Relaxed structures: Ac3Si

In Ac3Si, every Si atom was replaced by Ge or In. Each began in the structure of Ac3Si, and the atoms and the lattice relaxed within its symmetry.

Ac3Si (P63/mmc), unstable to distortion according to a learned potential, relaxed in r2SCAN:
{"group": "P6_3/mmc", "cell": {"a": 7.593, "c": 5.521}, "sites": [["Ac", "6h", 0.1817, 0.3634, 0.25], ["Si", "2d", "1/3", "2/3", 0.75]]}

Ac3Si (P63/mmc), unstable to distortion according to a learned potential, relaxed in PBEsol:
{"group": "P6_3/mmc", "cell": {"a": 7.38, "c": 5.51}, "sites": [["Ac", "6h", 0.1798, 0.3595, 0.25], ["Si", "2d", "1/3", "2/3", 0.75]]}

Ac3Ge (P63/mmc), unstable to distortion according to a learned potential, relaxed in PBEsol:
{"group": "P6_3/mmc", "cell": {"a": 7.413, "c": 5.577}, "sites": [["Ac", "6h", 0.179, 0.358, 0.25], ["Ge", "2d", "1/3", "2/3", 0.75]]}

Ac3In (P63/mmc), relaxed in r2SCAN:
{"group": "P6_3/mmc", "cell": {"a": 7.749, "c": 5.937}, "sites": [["Ac", "6h", 0.1773, 0.3546, 0.25], ["In", "2d", "1/3", "2/3", 0.75]]}

Ac3In (P63/mmc), relaxed in PBEsol:
{"group": "P6_3/mmc", "cell": {"a": 7.561, "c": 5.869}, "sites": [["Ac", "6h", 0.1757, 0.3513, 0.25], ["In", "2d", "1/3", "2/3", 0.75]]}

Ac3Ge (P63/mmc), held on the lattice of Ac3Si, relaxed in r2SCAN:
{"group": "P6_3/mmc", "cell": {"a": 7.595, "c": 5.52}, "sites": [["Ac", "6h", 0.1811, 0.3622, 0.25], ["Ge", "2d", "1/3", "2/3", 0.75]]}

Ac3Ge (P63/mmc), held on the lattice of Ac3Si, relaxed in PBEsol:
{"group": "P6_3/mmc", "cell": {"a": 7.38, "c": 5.51}, "sites": [["Ac", "6h", 0.1791, 0.3582, 0.25], ["Ge", "2d", "1/3", "2/3", 0.75]]}
